WMoSi4 (Imma)

The starting structure is that of WSi2 (I4/mmm), with 1/2 of the W replaced by Mo in one ordered arrangement.

We optimised the atoms and lattice with plane-wave PBEsol, keeping the symmetry. For comparison we relaxed it with the machine-learned potential SevenNet-0.

Computing times, on virtual CPUs of a shared Intel Xeon (Granite Rapids) server
Method | k-points | One run
PBEsol | 8×8×8 | 2.4 min on 1 CPU
r2SCAN+SOC | 8×8×8 | 5.6 min on 4 CPUs
SevenNet-0 | n/a | under 1 s on 1 CPU
One run is the wall time to compute the 12-atom cell from scratch, at fixed geometry with those k-points, plus any analysis of its bands, orbitals and charges, which differs between methods.

The density of states is a broadened average over interpolated bands, and can be 20% or more from the value at the Fermi level itself.

data_WMoSi4
_symmetry_space_group_name_H-M 'Imma'
_symmetry_Int_Tables_number 74
_cell_length_a 4.521
_cell_length_b 7.818
_cell_length_c 9.042
_cell_angle_alpha 90
_cell_angle_beta 90
_cell_angle_gamma 90
loop_
_atom_site_label
_atom_site_fract_x
_atom_site_fract_y
_atom_site_fract_z
Si1 0 0.0851 0.1254
Si2 0 0.0846 0.6245
Mo1 0 0.25 0.3749
W1 0 0.75 0.1249

At 0 K, PBEsol finds no imaginary vibration at the zone centre.

Property | Method and value
Formation energy (eV/atom) | PBEsol gives −0.528, SevenNet-0 gives −0.494
Volume per atom (Å³) | PBEsol gives 13.32, SevenNet-0 gives 13.66
Bulk modulus (GPa) | PBEsol gives 226, SevenNet-0 gives 213
Density of states within 0.4 eV of E_F (states/eV per atom) | PBEsol gives 0.12
Shear modulus (GPa) | PBEsol gives 196, SevenNet-0 gives 60
Highest phonon at Γ (cm⁻¹) | PBEsol gives 443, SevenNet-0 gives 359

It has no band gap in PBEsol, and the states at the Fermi level are mainly Mo d and W d.